Tetragonal Rb2SnGeBr6 from first principles

This crystal was modelled from Rb2SnGeI6 (P4/mmm; itself made from RbGeI3 by substitution) by replacing I by Br.

Method
PBEsol: plane-wave DFT (GPAW), gave the structure
HSE06: hybrid DFT (VASP), at the PBEsol geometry
PET-OMAD-S+D3(BJ): machine-learned potential, relaxed for itself

Computing times, on virtual CPUs of a shared server
Method | k-points | One run
PBEsol (GPAW) | 4×4×2 | 2.3 min on 2 CPUs
r2SCAN+rVV10 (VASP) | 4×4×2 | not given
HSE06 (VASP) | 2×2×1 | not given
PET-OMAD-S+D3(BJ) | n/a | under 1 s on 1 CPU
One run is the wall time to compute the 10-atom cell from scratch, at fixed geometry with those k-points, plus any analysis of its bands, orbitals and charges, which differs between methods.

A machine-learned potential finds that this structure, once disturbed, distorts and gains at least 38 meV per atom. The formation energy's elemental references include the Br2 molecule.

Structure
The crystal is tetragonal (P4/mmm). Its primitive cell in fractional coordinates:
a, b, c = 5.618, 5.618, 11.197 Å; α, β, γ = 90°, 90°, 90°
Ge 0 0 0
Rb 0.5 0.5 0.2315
Rb 0.5 0.5 0.7685
Sn 0 0 0.5
Br 0 0 0.2421
Br 0 0.5 0
Br 0.5 0 0
Br 0 0 0.7579
Br 0 0.5 0.5
Br 0.5 0 0.5

Sn has 6 Br at 2.81 to 2.89 Å; Ge has 6 Br at 2.71 to 2.81 Å.

Properties
Property | PBEsol | HSE06 | PET-OMAD-S+D3(BJ)
Band gap (eV) | 0.00 | 0.34 | n/a
Formation energy (eV/atom) | −1.239 | n/a | −1.345
Volume per atom (Å³) | 35.35 | n/a | 33.59
Bulk modulus (GPa) | n/a | n/a | 25

It has no band gap in PBEsol.

Stability
At 0 K, PET-OMAD-S+D3(BJ) finds it unstable, with imaginary vibration at the zone centre (down to 45i cm⁻¹).